Relaxed structures: CuInTe2

In CuInTe2, one In atom in 8 was replaced by Ni, Pt or Au. All runs used one cell of 32 atoms, in which the atoms and the lattice relaxed.

CuInTe2 (I-42d), relaxed in LC-ωPBE:
{"group": "I-42d", "cell": {"a": 6.132, "c": 12.325}, "sites": [["Cu", "4a", 0, 0, 0], ["In", "4b", 0, 0, 0.5], ["Te", "8d", 0.2245, 0.75, 0.125]]}

Ni substituting for In in CuInTe2 (I-42d), 1 in 8, spin-polarized, relaxed in r2SCAN:
{"group": "I-4", "cell": {"a": 8.739, "c": 24.693}, "sites": [["Cu", "4e", 0, 0, 0.2526], ["Cu", "4f", 0, 0.5, 0.5021], ["Cu", "8g", 0.2417, 0.2474, 0.8774], ["In", "2b", 0, 0, 0.5], ["In", "2c", 0, 0.5, 0.25], ["In", "2d", 0, 0.5, 0.75], ["In", "8g", 0.2387, 0.7515, 0.8785], ["Ni", "2a", 0, 0, 0], ["Te", "8g", 0.0163, 0.2684, 0.4373], ["Te", "8g", 0.0165, 0.7697, 0.1876], ["Te", "8g", 0.0173, 0.7639, 0.6849], ["Te", "8g", 0.0199, 0.2463, 0.9453]]}

Ni substituting for In in CuInTe2 (I-42d), 1 in 8, spin-polarized, relaxed in PBEsol (doubtful):
{"group": "I-4", "cell": {"a": 8.678, "c": 24.316}, "sites": [["Cu", "4e", 0, 0, 0.2536], ["Cu", "4f", 0, 0.5, 0.5031], ["Cu", "8g", 0.2416, 0.2455, 0.878], ["In", "2b", 0, 0, 0.5], ["In", "2c", 0, 0.5, 0.25], ["In", "2d", 0, 0.5, 0.75], ["In", "8g", 0.2365, 0.7514, 0.8794], ["Ni", "2a", 0, 0, 0], ["Te", "8g", 0.0172, 0.7724, 0.1876], ["Te", "8g", 0.0174, 0.2708, 0.4375], ["Te", "8g", 0.0197, 0.7647, 0.6839], ["Te", "8g", 0.0228, 0.2439, 0.9475]]}

Pt substituting for In in CuInTe2 (I-42d), 1 in 8, relaxed in r2SCAN:
{"group": "I-4", "cell": {"a": 8.796, "c": 24.524}, "sites": [["Cu", "4e", 0, 0, 0.2521], ["Cu", "4f", 0, 0.5, 0.5008], ["Cu", "8g", 0.243, 0.2478, 0.877], ["In", "2b", 0, 0, 0.5], ["In", "2c", 0, 0.5, 0.25], ["In", "2d", 0, 0.5, 0.75], ["In", "8g", 0.2381, 0.7503, 0.8787], ["Pt", "2a", 0, 0, 0], ["Te", "8g", 0.0155, 0.2671, 0.4369], ["Te", "8g", 0.0155, 0.7696, 0.1872], ["Te", "8g", 0.0176, 0.7641, 0.6852], ["Te", "8g", 0.0222, 0.2549, 0.9454]]}

Pt substituting for In in CuInTe2 (I-42d), 1 in 8, relaxed in PBEsol:
{"group": "I-4", "cell": {"a": 8.725, "c": 24.314}, "sites": [["Cu", "4e", 0, 0, 0.2522], ["Cu", "4f", 0, 0.5, 0.5008], ["Cu", "8g", 0.2438, 0.2475, 0.8769], ["In", "2b", 0, 0, 0.5], ["In", "2c", 0, 0.5, 0.25], ["In", "2d", 0, 0.5, 0.75], ["In", "8g", 0.2375, 0.7499, 0.8787], ["Pt", "2a", 0, 0, 0], ["Te", "8g", 0.0168, 0.269, 0.437], ["Te", "8g", 0.0169, 0.7713, 0.1871], ["Te", "8g", 0.0194, 0.766, 0.6852], ["Te", "8g", 0.0243, 0.255, 0.9455]]}

Pt substituting for In in CuInTe2 (I-42d), 1 in 8, relaxed in HSE06:
{"group": "I-4", "cell": {"a": 8.831, "c": 24.525}, "sites": [["Cu", "4e", 0, 0, 0.2528], ["Cu", "4f", 0, 0.5, 0.0001], ["Cu", "8g", 0.2426, 0.2472, 0.877], ["In", "2b", 0, 0, 0.5], ["In", "2c", 0, 0.5, 0.25], ["In", "2d", 0, 0.5, 0.75], ["In", "8g", 0.2386, 0.7508, 0.8788], ["Pt", "2a", 0, 0, 0], ["Te", "8g", 0.0126, 0.7675, 0.1873], ["Te", "8g", 0.0133, 0.2642, 0.4368], ["Te", "8g", 0.0148, 0.7605, 0.6849], ["Te", "8g", 0.0192, 0.2538, 0.9459]]}

Au substituting for In in CuInTe2 (I-42d), 1 in 8, relaxed in r2SCAN:
{"group": "I-4", "cell": {"a": 8.763, "c": 24.919}, "sites": [["Au", "2a", 0, 0, 0], ["Cu", "4e", 0, 0, 0.2494], ["Cu", "4f", 0, 0.5, 0.5019], ["Cu", "8g", 0.2468, 0.2519, 0.8757], ["In", "2b", 0, 0, 0.5], ["In", "2c", 0, 0.5, 0.25], ["In", "2d", 0, 0.5, 0.75], ["In", "8g", 0.2416, 0.7485, 0.8773], ["Te", "8g", 0.0158, 0.2677, 0.4375], ["Te", "8g", 0.0166, 0.7679, 0.6874], ["Te", "8g", 0.0166, 0.7671, 0.1866], ["Te", "8g", 0.0211, 0.2602, 0.9404]]}

Au substituting for In in CuInTe2 (I-42d), 1 in 8, relaxed in PBEsol:
{"group": "I-4", "cell": {"a": 8.688, "c": 24.706}, "sites": [["Au", "2a", 0, 0, 0], ["Cu", "4e", 0, 0, 0.2494], ["Cu", "4f", 0, 0.5, 0.5017], ["Cu", "8g", 0.2472, 0.2517, 0.8759], ["In", "2b", 0, 0, 0.5], ["In", "2c", 0, 0.5, 0.25], ["In", "2d", 0, 0.5, 0.75], ["In", "8g", 0.2413, 0.7482, 0.8773], ["Te", "8g", 0.0173, 0.2696, 0.4375], ["Te", "8g", 0.0182, 0.7688, 0.1865], ["Te", "8g", 0.0185, 0.7696, 0.6873], ["Te", "8g", 0.0227, 0.2603, 0.9409]]}

Au substituting for In in CuInTe2 (I-42d), 1 in 8, relaxed in HSE06:
{"group": "I-4", "cell": {"a": 8.782, "c": 25.002}, "sites": [["Au", "2a", 0, 0, 0], ["Cu", "4e", 0, 0, 0.2494], ["Cu", "4f", 0, 0.5, 0.5021], ["Cu", "8g", 0.2475, 0.2522, 0.8755], ["In", "2b", 0, 0, 0.5], ["In", "2c", 0, 0.5, 0.25], ["In", "2d", 0, 0.5, 0.75], ["In", "8g", 0.2426, 0.7487, 0.877], ["Te", "8g", 0.0134, 0.2655, 0.4376], ["Te", "8g", 0.0138, 0.7652, 0.6876], ["Te", "8g", 0.0142, 0.7645, 0.1867], ["Te", "8g", 0.0183, 0.258, 0.9398]]}
